Relaxed structures: NaAc2OsSe6

In NaAc2OsSe6, every Na atom was replaced by Li or K. Each began in the structure of NaAc2OsSe6, and the atoms and the lattice relaxed within its symmetry.

NaAc2OsSe6 (Fm-3m), unstable to distortion according to a learned potential, relaxed in LDA (our DFT code):
{"group": "Fm-3m", "cell": {"a": 9.861}, "sites": [["Ac", "8c", 0.25, 0.25, 0.25], ["Na", "4a", 0, 0, 0], ["Os", "4b", 0, 0, 0.5], ["Se", "24e", 0, 0, 0.2561]]}

NaAc2OsSe6 (Fm-3m), unstable to distortion according to a learned potential, relaxed in BEEF-vdW (VASP):
{"group": "Fm-3m", "cell": {"a": 10.173}, "sites": [["Ac", "8c", 0.25, 0.25, 0.25], ["Na", "4a", 0, 0, 0], ["Os", "4b", 0, 0, 0.5], ["Se", "24e", 0, 0, 0.258]]}

LiAc2OsSe6 (Fm-3m), unstable to distortion according to a learned potential, relaxed in PBEsol (VASP):
{"group": "Fm-3m", "cell": {"a": 9.739}, "sites": [["Ac", "8c", 0.25, 0.25, 0.25], ["Li", "4a", 0, 0, 0], ["Os", "4b", 0, 0, 0.5], ["Se", "24e", 0, 0, 0.2497]]}

LiAc2OsSe6 (Fm-3m), unstable to distortion according to a learned potential, relaxed in LDA (our DFT code):
{"group": "Fm-3m", "cell": {"a": 9.646}, "sites": [["Ac", "8c", 0.25, 0.25, 0.25], ["Li", "4a", 0, 0, 0], ["Os", "4b", 0, 0, 0.5], ["Se", "24e", 0, 0, 0.2491]]}

LiAc2OsSe6 (Fm-3m), unstable to distortion according to a learned potential, relaxed in BEEF-vdW (VASP):
{"group": "Fm-3m", "cell": {"a": 9.943}, "sites": [["Ac", "8c", 0.25, 0.25, 0.25], ["Li", "4a", 0, 0, 0], ["Os", "4b", 0, 0, 0.5], ["Se", "24e", 0, 0, 0.2509]]}

KAc2OsSe6 (Fm-3m), spin-polarized, unstable to distortion according to a learned potential, relaxed in PBEsol (VASP):
{"group": "Fm-3m", "cell": {"a": 10.237}, "sites": [["Ac", "8c", 0.25, 0.25, 0.25], ["K", "4a", 0, 0, 0], ["Os", "4b", 0, 0, 0.5], ["Se", "24e", 0, 0, 0.2644]]}

KAc2OsSe6 (Fm-3m), spin-polarized, unstable to distortion according to a learned potential, relaxed in LDA (our DFT code) (doubtful):
{"group": "Fm-3m", "cell": {"a": 10.125}, "sites": [["Ac", "8c", 0.25, 0.25, 0.25], ["K", "4a", 0, 0, 0], ["Os", "4b", 0, 0, 0.5], ["Se", "24e", 0, 0, 0.2635]]}

KAc2OsSe6 (Fm-3m), spin-polarized, unstable to distortion according to a learned potential, relaxed in BEEF-vdW (VASP) (doubtful):
{"group": "Fm-3m", "cell": {"a": 10.468}, "sites": [["Ac", "8c", 0.25, 0.25, 0.25], ["K", "4a", 0, 0, 0], ["Os", "4b", 0, 0, 0.5], ["Se", "24e", 0, 0, 0.2659]]}
